Relaxed structures: MoN

The amount of W in MoN was varied, by putting it in place of one Mo atom (site 2 of 2) in cells of 48 and 16 atoms. In each cell the atoms and the lattice relaxed.

W substituting for Mo (site 2 of 2) in MoN (P63mc), 4.17% W, relaxed in PBEsol (VASP):
{"group": "R3", "cell": {"a": 9.848, "c": 16.879}, "sites": [["Mo", "3a", 0, 0, 0.0053], ["Mo", "3a", 0, 0, 0.1716], ["Mo", "3a", 0, 0, 0.3382], ["Mo", "3a", 0, 0, 0.5046], ["Mo", "3a", 0, 0, 0.6709], ["Mo", "9b", 0, 0.5099, 0.1692], ["Mo", "9b", 0.1569, 0.334, 0.3358], ["Mo", "9b", 0.157, 0.334, 0.0026], ["Mo", "9b", 0.1571, 0.3342, 0.6692], ["Mo", "9b", 0.1572, 0.8231, 0.1692], ["Mo", "9b", 0.1575, 0.8227, 0.836], ["N", "9b", 0, 0.3333, 0.0923], ["N", "9b", 0.0001, 0.6667, 0.2591], ["N", "9b", 0.0005, 0.8336, 0.4175], ["N", "9b", 0.0006, 0.1658, 0.9174], ["N", "9b", 0.0007, 0.167, 0.5842], ["N", "9b", 0.0007, 0.167, 0.251], ["N", "9b", 0.0007, 0.8338, 0.0844], ["N", "9b", 0.0009, 0.835, 0.7513], ["W", "3a", 0, 0, 0.8379]]}

W substituting for Mo (site 2 of 2) in MoN (P63mc), 12.5% W, relaxed in PBEsol (VASP):
{"group": "P3m1", "cell": {"a": 5.686, "c": 5.636}, "sites": [["Mo", "1a", 0, 0, 0.0143], ["Mo", "3d", 0.0208, 0.5104, 0.0076], ["Mo", "3d", 0.5099, 0.0199, 0.5076], ["N", "1b", "1/3", "2/3", 0.2773], ["N", "1c", "2/3", "1/3", 0.7783], ["N", "3d", 0.1657, 0.3313, 0.7521], ["N", "3d", 0.3311, 0.1656, 0.2535], ["W", "1a", 0, 0, 0.5137]]}
